Computed properties of PbMg3SeTe3 (P3m1)

This crystal was modelled from HgZn3SeTe3 (P3m1; itself made from ZnTe by substitution) by replacing Zn by Mg, then replacing Hg by Pb.

How was it computed?
Structure relaxed by HSE06 in our DFT code. Relaxed separately: r2SCAN (our DFT code) and the machine-learned potential PET-MAD-S 1.6.

Computing times, on virtual CPUs of a shared AMD EPYC server
Method | k-points | One run
HSE06 (our DFT code) | 5×5×2 | 1.7 min on 2 CPUs
r2SCAN (our DFT code) | 6×6×2 | 48 s on 1 CPU
GLLB-SC (GPAW) | 6×6×2 | not given
DSH (our DFT code) | 4×4×1 | 75 s on 1 CPU
PET-MAD-S 1.6 | n/a | under 1 s on 1 CPU
One run is the wall time to compute the 8-atom cell from scratch, at fixed geometry with those k-points, plus any analysis of its bands, orbitals and charges, which differs between methods. One run of DSH (our DFT code) leaves out the run for its permittivity. Semilocal runs correct the energies, forces and stresses of HSE06 (our DFT code) for a coarse k-mesh, and a single run's time leaves them out.

A machine-learned potential finds that this structure, once disturbed, distorts and gains at least 38 meV per atom. Spin-orbit coupling is left out of the properties listed below, though the crystal holds Pb and Te.

Where are the atoms?
The crystal is trigonal (P3m1). Its primitive cell in extended XYZ format, in Å:
8
Lattice="4.5192 0 0 -2.2596 3.9138 0 0 0 15.6385" pbc="T T T"
Mg 0 2.609 15.386
Mg 2.26 1.305 3.488
Mg 2.26 1.305 12.284
Se 2.26 1.305 14.875
Te 0 2.609 2.612
Te 2.26 1.305 6.353
Te 0 2.609 11.337
Pb 0 2.609 7.949

What does the calculation predict?
Band gap (eV): HSE06 gives 2.02, r2SCAN gives 1.73
Formation energy (eV/atom): HSE06 gives −0.906, r2SCAN gives −0.934, PET-MAD-S 1.6 gives −0.949
Volume per atom (Å³): HSE06 gives 34.58, r2SCAN gives 34.56, PET-MAD-S 1.6 gives 34.58
Harmonic-mean electron mass (m_e): r2SCAN gives 0.788
Harmonic-mean hole mass (m_e): r2SCAN gives 0.82

In HSE06 the gap is indirect. AK13 in the program VASP disagrees on the harmonic-mean hole mass, giving 1.29 m_e. GLLB-SC in the program GPAW disagrees on the band gap, giving 2.76 eV.

What is known of its stability?
At 0 K, HSE06 finds no imaginary vibration at the zone centre, though PBEsol in our DFT code finds a vibration that is very soft or unstable.